Relaxed structures: FeCo2Ge

A uniaxial stress strained FeCo2Ge along [111]. Positive strain is tensile. The atoms and the rest of the lattice relaxed, so that the only stress is the imposed one.

FeCo2Ge (Fm-3m), spin-polarized, relaxed in MS0 (VASP):
{"group": "Fm-3m", "cell": {"a": 5.689}, "sites": [["Co", "8c", 0.25, 0.25, 0.25], ["Fe", "4a", 0, 0, 0], ["Ge", "4b", 0, 0, 0.5]]}

FeCo2Ge (Fm-3m), spin-polarized, relaxed in HISS (our DFT code):
{"group": "Fm-3m", "cell": {"a": 5.7}, "sites": [["Co", "8c", 0.25, 0.25, 0.25], ["Fe", "4a", 0, 0, 0], ["Ge", "4b", 0, 0, 0.5]]}

FeCo2Ge (Fm-3m), -0.8% uniaxial strain along [111], spin-polarized, relaxed in r2SCAN (our DFT code):
{"group": "R-3m", "cell": {"a": 4.04, "c": 9.799}, "sites": [["Co", "6c", 0, 0, 0.2501], ["Fe", "3a", 0, 0, 0], ["Ge", "3b", 0, 0, 0.5]]}

FeCo2Ge (Fm-3m), -0.8% uniaxial strain along [111], spin-polarized, relaxed in PBEsol (our DFT code):
{"group": "R-3m", "cell": {"a": 4.003, "c": 9.708}, "sites": [["Co", "6c", 0, 0, 0.25], ["Fe", "3a", 0, 0, 0], ["Ge", "3b", 0, 0, 0.5]]}

FeCo2Ge (Fm-3m), -0.8% uniaxial strain along [111], spin-polarized, relaxed in MS0 (VASP):
{"group": "R-3m", "cell": {"a": 4.03, "c": 9.776}, "sites": [["Co", "6c", 0, 0, 0.2501], ["Fe", "3a", 0, 0, 0], ["Ge", "3b", 0, 0, 0.5]]}

FeCo2Ge (Fm-3m), -0.8% uniaxial strain along [111], spin-polarized, relaxed in HSE06 (our DFT code):
{"group": "R-3m", "cell": {"a": 4.051, "c": 9.826}, "sites": [["Co", "6c", 0, 0, 0.25], ["Fe", "3a", 0, 0, 0], ["Ge", "3b", 0, 0, 0.5]]}

FeCo2Ge (Fm-3m), +0.8% uniaxial strain along [111], spin-polarized, relaxed in r2SCAN (our DFT code):
{"group": "R-3m", "cell": {"a": 4.025, "c": 9.957}, "sites": [["Co", "6c", 0, 0, 0.2499], ["Fe", "3a", 0, 0, 0], ["Ge", "3b", 0, 0, 0.5]]}

FeCo2Ge (Fm-3m), +0.8% uniaxial strain along [111], spin-polarized, relaxed in PBEsol (our DFT code):
{"group": "R-3m", "cell": {"a": 3.987, "c": 9.865}, "sites": [["Co", "6c", 0, 0, 0.2501], ["Fe", "3a", 0, 0, 0], ["Ge", "3b", 0, 0, 0.5]]}

FeCo2Ge (Fm-3m), +0.8% uniaxial strain along [111], spin-polarized, relaxed in MS0 (VASP):
{"group": "R-3m", "cell": {"a": 4.016, "c": 9.933}, "sites": [["Co", "6c", 0, 0, 0.2499], ["Fe", "3a", 0, 0, 0], ["Ge", "3b", 0, 0, 0.5]]}

FeCo2Ge (Fm-3m), +0.8% uniaxial strain along [111], spin-polarized, relaxed in HSE06 (our DFT code):
{"group": "R-3m", "cell": {"a": 4.036, "c": 9.984}, "sites": [["Co", "6c", 0, 0, 0.25], ["Fe", "3a", 0, 0, 0], ["Ge", "3b", 0, 0, 0.5]]}

FeCo2Ge (Fm-3m), +1.6% uniaxial strain along [111], spin-polarized, relaxed in r2SCAN (our DFT code):
{"group": "R-3m", "cell": {"a": 4.018, "c": 10.036}, "sites": [["Co", "6c", 0, 0, 0.2499], ["Fe", "3a", 0, 0, 0], ["Ge", "3b", 0, 0, 0.5]]}

FeCo2Ge (Fm-3m), +1.6% uniaxial strain along [111], spin-polarized, relaxed in PBEsol (our DFT code):
{"group": "R-3m", "cell": {"a": 3.979, "c": 9.943}, "sites": [["Co", "6c", 0, 0, 0.2501], ["Fe", "3a", 0, 0, 0], ["Ge", "3b", 0, 0, 0.5]]}

FeCo2Ge (Fm-3m), +1.6% uniaxial strain along [111], spin-polarized, relaxed in MS0 (VASP):
{"group": "R-3m", "cell": {"a": 4.009, "c": 10.012}, "sites": [["Co", "6c", 0, 0, 0.2498], ["Fe", "3a", 0, 0, 0], ["Ge", "3b", 0, 0, 0.5]]}

FeCo2Ge (Fm-3m), +1.6% uniaxial strain along [111], spin-polarized, relaxed in HSE06 (our DFT code):
{"group": "R-3m", "cell": {"a": 4.029, "c": 10.064}, "sites": [["Co", "6c", 0, 0, 0.2499], ["Fe", "3a", 0, 0, 0], ["Ge", "3b", 0, 0, 0.5]]}

FeCo2Ge (Fm-3m), +1.6% uniaxial strain along [111], spin-polarized, relaxed in HISS (our DFT code):
{"group": "R-3m", "cell": {"a": 4.017, "c": 10.031}, "sites": [["Co", "6c", 0, 0, 0.2499], ["Fe", "3a", 0, 0, 0], ["Ge", "3b", 0, 0, 0.5]]}

FeCo2Ge (Fm-3m), +1.6% uniaxial strain along [111], other dimensions held, spin-polarized, relaxed in r2SCAN (our DFT code):
{"group": "R-3m", "cell": {"a": 4.033, "c": 10.036}, "sites": [["Co", "6c", 0, 0, 0.2499], ["Fe", "3a", 0, 0, 0], ["Ge", "3b", 0, 0, 0.5]]}

FeCo2Ge (Fm-3m), +1.6% uniaxial strain along [111], other dimensions held, spin-polarized, relaxed in PBEsol (our DFT code):
{"group": "R-3m", "cell": {"a": 3.995, "c": 9.943}, "sites": [["Co", "6c", 0, 0, 0.2501], ["Fe", "3a", 0, 0, 0], ["Ge", "3b", 0, 0, 0.5]]}

FeCo2Ge (Fm-3m), +1.6% uniaxial strain along [111], other dimensions held, spin-polarized, relaxed in MS0 (VASP):
{"group": "R-3m", "cell": {"a": 4.023, "c": 10.012}, "sites": [["Co", "6c", 0, 0, 0.2499], ["Fe", "3a", 0, 0, 0], ["Ge", "3b", 0, 0, 0.5]]}

FeCo2Ge (Fm-3m), +1.6% uniaxial strain along [111], other dimensions held, spin-polarized, relaxed in HSE06 (our DFT code):
{"group": "R-3m", "cell": {"a": 4.044, "c": 10.064}, "sites": [["Co", "6c", 0, 0, 0.2499], ["Fe", "3a", 0, 0, 0], ["Ge", "3b", 0, 0, 0.5]]}
